Tetragonal Ca2FeNbO6 from first principles

This crystal was derived from Ba2FeNbO6 (Cm; itself made from BaTiO3 by substitution) by replacing Ba by Ca.

Method
VASP relaxed the cell in PBEsol, with PBE PAW potentials (O, Ca_sv, Fe, Nb_sv), a 520 eV cutoff, Gaussian smearing of 0.1 eV. A copy was also relaxed with the machine-learned potential MACE-MPA-0.

Computing times, on virtual CPUs of a shared server
Method | k-points | One run
PBEsol (VASP) | 9×9×4 | 2.8 min on 4 CPUs
MACE-MPA-0 | n/a | under 1 s on 1 CPU
One run is the wall time to compute the 10-atom cell from scratch, at fixed geometry with those k-points, plus any analysis of its bands, orbitals and charges, which differs between methods.

A machine-learned potential finds that this structure, once disturbed, distorts and gains at least 85 meV per atom. The density of states is a broadened average over interpolated bands, and can be 20% or more from the value at the Fermi level itself. PBEsol often misses the gap of magnetic compounds like this one. The spins were started parallel, and another order may lie lower.

Structure
The crystal is tetragonal (P4/mmm). Its primitive cell in POSCAR format:
Ca2FeNbO6
1.0
-3.879 0 0
0 -3.879 0
0 0 7.677
O Fe Nb Ca
6 1 1 2
Direct
0.0058 0.5058 0.2471
0.5058 0.0058 0.2471
0.5058 0.5058 0.4935
0.0058 0.5058 0.7471
0.5058 0.0058 0.7471
0.5058 0.5058 0.0008
0.5058 0.5058 0.2471
0.5058 0.5058 0.7471
0.0058 0.0058 0.0382
0.0058 0.0058 0.4561

Properties
Property | Method and value
Formation energy (eV/atom) | PBEsol gives −2.579
Spin moment per atom (μB) | PBEsol gives 0.24
Volume per atom (Å³) | PBEsol gives 11.55, MACE-MPA-0 gives 12.66
Density of states at E_F (states/eV per atom) | PBEsol gives 0.29

It has no band gap in PBEsol, and the states at the Fermi level are mainly Fe d. With 11×11×6 k-points in place of 9×9×4, PBEsol gives a spin moment per atom of 0.27 μB.

Stability
At 0 K, MACE-MPA-0 finds it unstable against strain.